EuNdC5 (C2/c)

The starting structure is that of Nd2B5 (C2/c), with the Nd on one of its sites replaced by Eu, and B replaced by C.

VASP relaxed the atoms and the lattice in PBE+U, with PBE PAW potentials (C, Nd_3, Eu), a 520 eV cutoff, Gaussian smearing of 0.1 eV, U = 6 eV on Eu f and 4×4×4 k-points along the computed cell's own vectors. The spins are collinear and spin–orbit coupling is left out, so no moment has an orbital part. An atom's moment is the part within a sphere round it, so the atoms' moments needn't add up to the cell's. In a test, a search of spin orders like the one below ended with antiparallel spins for three in four known antiferromagnets, and with parallel ones for seven in eight ferromagnets.

Computing times, on virtual CPUs of a shared Intel Xeon server
Method | k-points | Work | Runs | Total CPU time
PBE+U (VASP) | 4×4×4 | 1 cell of 28 atoms, relaxed | 6 | 27 h
A total includes any relaxation, mostly from another method's geometry, and further runs for band edges, spin states, other properties or references, whose cells and meshes can differ.

The atoms moved far, or the cell changed much in shape, as it relaxed. So its bonds may not be those of the starting structure. The 4f electrons of Nd are frozen in the core, as in Nd³⁺, so no computed moment includes theirs. By Hund's rules the free ion has 3.27 μB, from spin and orbit together, and a crystal's field can lower that. The PBE+U formation energy is against the pure elements, each relaxed by the same method, and has no fitted corrections. In a test on known compounds, such values lay typically 0.05 eV per atom from measured enthalpies, and over 0.18 in one case of ten.

The crystal is monoclinic, C2/c (No. 15), with a = 15.406 Å, b = 7.385 Å, c = 8.156 Å, β = 114.9°. These and the sites are of the conventional cell, and the computed one has 28 atoms.

Element | Site | Position | Spin moment in PBE+U, without the 4f electrons of Nd (μB)
C | 8f | 0.3330, 0.0797, 0.0561 | −0.01
C | 8f | 0.4018, 0.1963, 0.0565 | −0.02
C | 8f | 0.2756, 0.0238, 0.5989 | 0.00
C | 8f | 0.4568, 0.3432, 0.1723 | −0.01
C | 8f | 0.2105, 0.1315, 0.6174 | −0.02
Nd | 8f | 0.1479, 0.1093, 0.2563 | 0.06
Eu | 8f | 0.0885, 0.6416, 0.1001 | 6.71

Net spin moment of the 28-atom cell, without the 4f electrons of Nd: PBE+U gives 29.05 μB
Formation energy: PBE+U gives 0.278 eV/atom
Volume: PBE+U gives 15.02 Å³ per atom

In PBE+U the state given has parallel spins, and no gap or one of under 0.1 eV. Its spins started with sizes of 7 μB on Eu. The crystal was first relaxed from a start with parallel spins, and two other patterns of signs were then tried at that geometry. The first state is the one given. The nearest other had antiparallel spins that cancel, and lay 36 meV per atom of Eu above it. An order that wasn't tried may lie lower. The relaxation kept the symmetry of the atoms and their starting spins. Any distortions of under 0.02 Å were then averaged out.

As the formation energy is positive, the crystal is unstable against its elements in this method.